Relaxed structures: TaSi3C4

A uniaxial stress strained TaSi3C4 along [0001]. Positive strain is tensile. Indices refer to the conventional cell of the ordered crystal (P3m1). The atoms and the rest of the lattice relaxed, so that the only stress is the imposed one.

TaSi3C4 (P3m1), -1.6% uniaxial strain along [0001], relaxed in PBE (VASP):
{"group": "P3m1", "cell": {"a": 3.174, "c": 10.447}, "sites": [["C", "1a", 0, 0, 0.5059], ["C", "1a", 0, 0, 0.9798], ["C", "1b", "1/3", "2/3", 0.2708], ["C", "1c", "2/3", "1/3", 0.7431], ["Si", "1a", 0, 0, 0.6892], ["Si", "1b", "1/3", "2/3", 0.4502], ["Si", "1c", "2/3", "1/3", 0.9273], ["Ta", "1a", 0, 0, 0.1857]]}

TaSi3C4 (P3m1), -0.8% uniaxial strain along [0001], relaxed in PBE (VASP):
{"group": "P3m1", "cell": {"a": 3.169, "c": 10.532}, "sites": [["C", "1a", 0, 0, 0.5063], ["C", "1a", 0, 0, 0.9801], ["C", "1b", "1/3", "2/3", 0.2712], ["C", "1c", "2/3", "1/3", 0.7432], ["Si", "1a", 0, 0, 0.6889], ["Si", "1b", "1/3", "2/3", 0.4501], ["Si", "1c", "2/3", "1/3", 0.9269], ["Ta", "1a", 0, 0, 0.1854]]}

TaSi3C4 (P3m1), +0.8% uniaxial strain along [0001], relaxed in PBE (VASP):
{"group": "P3m1", "cell": {"a": 3.16, "c": 10.702}, "sites": [["C", "1a", 0, 0, 0.5068], ["C", "1a", 0, 0, 0.9805], ["C", "1b", "1/3", "2/3", 0.272], ["C", "1c", "2/3", "1/3", 0.7434], ["Si", "1a", 0, 0, 0.6883], ["Si", "1b", "1/3", "2/3", 0.4501], ["Si", "1c", "2/3", "1/3", 0.9261], ["Ta", "1a", 0, 0, 0.1849]]}

TaSi3C4 (P3m1), +1.6% uniaxial strain along [0001], relaxed in PBE (VASP):
{"group": "P3m1", "cell": {"a": 3.156, "c": 10.787}, "sites": [["C", "1a", 0, 0, 0.507], ["C", "1a", 0, 0, 0.9806], ["C", "1b", "1/3", "2/3", 0.2724], ["C", "1c", "2/3", "1/3", 0.7435], ["Si", "1a", 0, 0, 0.6881], ["Si", "1b", "1/3", "2/3", 0.4501], ["Si", "1c", "2/3", "1/3", 0.9258], ["Ta", "1a", 0, 0, 0.1846]]}

TaSi3C4 (P3m1), +1.6% uniaxial strain along [0001], other dimensions held, relaxed in PBE (VASP):
{"group": "P3m1", "cell": {"a": 3.165, "c": 10.787}, "sites": [["C", "1a", 0, 0, 0.5069], ["C", "1a", 0, 0, 0.9807], ["C", "1b", "1/3", "2/3", 0.2721], ["C", "1c", "2/3", "1/3", 0.7435], ["Si", "1a", 0, 0, 0.6881], ["Si", "1b", "1/3", "2/3", 0.45], ["Si", "1c", "2/3", "1/3", 0.926], ["Ta", "1a", 0, 0, 0.1849]]}
